Relaxed structures: SrCaMnSe3

In SrCaMnSe3, one Se atom in 18 (6-fold site) was replaced by P, Cl or I. All runs used one cell of 36 atoms, in which the atoms and the lattice relaxed.

P substituting for Se (6-fold site) in SrCaMnSe3 (Cmcm), 1 in 18, spin-polarized, not the ground state, relaxed in r2SCAN:
{"group": "Amm2", "cell": {"a": 11.125, "b": 12.561, "c": 13.746}, "sites": [["Ca", "4c", 0.2501, 0, 0.3326], ["Ca", "8f", 0.2518, 0.1671, 0.8334], ["Mn", "2a", 0, 0, 0.86], ["Mn", "2b", 0.5, 0, 0.807], ["Mn", "4d", 0, 0.1662, 0.3602], ["Mn", "4e", 0.5, 0.1536, 0.311], ["P", "2b", 0.5, 0, 0.4122], ["Se", "2a", 0, 0, 0.2511], ["Se", "4c", 0.1747, 0, 0.9725], ["Se", "4c", 0.3245, 0, 0.6951], ["Se", "4d", 0, 0.1673, 0.7521], ["Se", "4e", 0.5, 0.1684, 0.9134], ["Se", "8f", 0.1742, 0.1662, 0.4723], ["Se", "8f", 0.3292, 0.1672, 0.1954], ["Sr", "2a", 0, 0, 0.579], ["Sr", "2b", 0.5, 0, 0.0864], ["Sr", "4d", 0, 0.1669, 0.0774], ["Sr", "4e", 0.5, 0.1642, 0.5858]]}

P substituting for Se (6-fold site) in SrCaMnSe3 (Cmcm), 1 in 18, spin-polarized, not the ground state, relaxed in PBEsol:
{"group": "Amm2", "cell": {"a": 10.909, "b": 12.396, "c": 13.427}, "sites": [["Ca", "4c", 0.2522, 0, 0.3343], ["Ca", "8f", 0.2508, 0.1673, 0.833], ["Mn", "2a", 0, 0, 0.8632], ["Mn", "2b", 0.5, 0, 0.8036], ["Mn", "4d", 0, 0.1661, 0.3644], ["Mn", "4e", 0.5, 0.1567, 0.3072], ["P", "2b", 0.5, 0, 0.4059], ["Se", "2a", 0, 0, 0.2555], ["Se", "4c", 0.1762, 0, 0.9755], ["Se", "4c", 0.3237, 0, 0.6914], ["Se", "4d", 0, 0.1674, 0.755], ["Se", "4e", 0.5, 0.1681, 0.9096], ["Se", "8f", 0.1757, 0.1669, 0.4764], ["Se", "8f", 0.3268, 0.1673, 0.1917], ["Sr", "2a", 0, 0, 0.5815], ["Sr", "2b", 0.5, 0, 0.0861], ["Sr", "4d", 0, 0.1663, 0.0809], ["Sr", "4e", 0.5, 0.1636, 0.5813]]}

Cl substituting for Se (6-fold site) in SrCaMnSe3 (Cmcm), 1 in 18, spin-polarized, not the ground state, relaxed in r2SCAN:
{"group": "Amm2", "cell": {"a": 11.09, "b": 12.553, "c": 13.761}, "sites": [["Ca", "4c", 0.2453, 0, 0.3321], ["Ca", "8f", 0.2495, 0.1661, 0.8336], ["Cl", "2b", 0.5, 0, 0.4147], ["Mn", "2a", 0, 0, 0.8609], ["Mn", "2b", 0.5, 0, 0.8056], ["Mn", "4d", 0, 0.1668, 0.3611], ["Mn", "4e", 0.5, 0.1739, 0.3033], ["Se", "2a", 0, 0, 0.2519], ["Se", "4c", 0.1753, 0, 0.9731], ["Se", "4c", 0.3263, 0, 0.6921], ["Se", "4d", 0, 0.1669, 0.7524], ["Se", "4e", 0.5, 0.1672, 0.9161], ["Se", "8f", 0.1767, 0.1656, 0.4725], ["Se", "8f", 0.3253, 0.1648, 0.1954], ["Sr", "2a", 0, 0, 0.5803], ["Sr", "2b", 0.5, 0, 0.0855], ["Sr", "4d", 0, 0.1669, 0.0791], ["Sr", "4e", 0.5, 0.1686, 0.5882]]}

Cl substituting for Se (6-fold site) in SrCaMnSe3 (Cmcm), 1 in 18, spin-polarized, not the ground state, relaxed in PBEsol:
{"group": "Amm2", "cell": {"a": 10.867, "b": 12.396, "c": 13.466}, "sites": [["Ca", "4c", 0.2467, 0, 0.333], ["Ca", "8f", 0.2494, 0.166, 0.8333], ["Cl", "2b", 0.5, 0, 0.4115], ["Mn", "2a", 0, 0, 0.8638], ["Mn", "2b", 0.5, 0, 0.8026], ["Mn", "4d", 0, 0.1665, 0.3641], ["Mn", "4e", 0.5, 0.1728, 0.3013], ["Se", "2a", 0, 0, 0.2545], ["Se", "4c", 0.1771, 0, 0.9758], ["Se", "4c", 0.3245, 0, 0.6889], ["Se", "4d", 0, 0.167, 0.7547], ["Se", "4e", 0.5, 0.1669, 0.913], ["Se", "8f", 0.1784, 0.1659, 0.4754], ["Se", "8f", 0.3236, 0.1648, 0.1923], ["Sr", "2a", 0, 0, 0.5823], ["Sr", "2b", 0.5, 0, 0.084], ["Sr", "4d", 0, 0.1668, 0.0811], ["Sr", "4e", 0.5, 0.1686, 0.5866]]}

I substituting for Se (6-fold site) in SrCaMnSe3 (Cmcm), 1 in 18, spin-polarized, not the ground state, relaxed in r2SCAN:
{"group": "Amm2", "cell": {"a": 11.238, "b": 12.603, "c": 13.892}, "sites": [["Ca", "4c", 0.2399, 0, 0.3266], ["Ca", "8f", 0.2511, 0.1653, 0.8342], ["I", "2b", 0.5, 0, 0.4209], ["Mn", "2a", 0, 0, 0.8581], ["Mn", "2b", 0.5, 0, 0.8093], ["Mn", "4d", 0, 0.1677, 0.3569], ["Mn", "4e", 0.5, 0.1864, 0.3018], ["Se", "2a", 0, 0, 0.2471], ["Se", "4c", 0.172, 0, 0.971], ["Se", "4c", 0.3271, 0, 0.6965], ["Se", "4d", 0, 0.1663, 0.7499], ["Se", "4e", 0.5, 0.1646, 0.9227], ["Se", "8f", 0.1728, 0.1651, 0.4684], ["Se", "8f", 0.3246, 0.1654, 0.197], ["Sr", "2a", 0, 0, 0.5764], ["Sr", "2b", 0.5, 0, 0.0906], ["Sr", "4d", 0, 0.1681, 0.0749], ["Sr", "4e", 0.5, 0.1727, 0.5991]]}

I substituting for Se (6-fold site) in SrCaMnSe3 (Cmcm), 1 in 18, spin-polarized, not the ground state, relaxed in PBEsol:
{"group": "Amm2", "cell": {"a": 11.007, "b": 12.442, "c": 13.585}, "sites": [["Ca", "4c", 0.2393, 0, 0.3274], ["Ca", "8f", 0.2495, 0.166, 0.8343], ["I", "2b", 0.5, 0, 0.4182], ["Mn", "2a", 0, 0, 0.8617], ["Mn", "2b", 0.5, 0, 0.8064], ["Mn", "4d", 0, 0.1665, 0.3607], ["Mn", "4e", 0.5, 0.1807, 0.2996], ["Se", "2a", 0, 0, 0.2496], ["Se", "4c", 0.1742, 0, 0.9744], ["Se", "4c", 0.326, 0, 0.693], ["Se", "4d", 0, 0.1665, 0.7532], ["Se", "4e", 0.5, 0.1654, 0.9169], ["Se", "8f", 0.1749, 0.165, 0.472], ["Se", "8f", 0.3237, 0.1656, 0.1934], ["Sr", "2a", 0, 0, 0.5795], ["Sr", "2b", 0.5, 0, 0.0876], ["Sr", "4d", 0, 0.1682, 0.0778], ["Sr", "4e", 0.5, 0.1727, 0.5962]]}
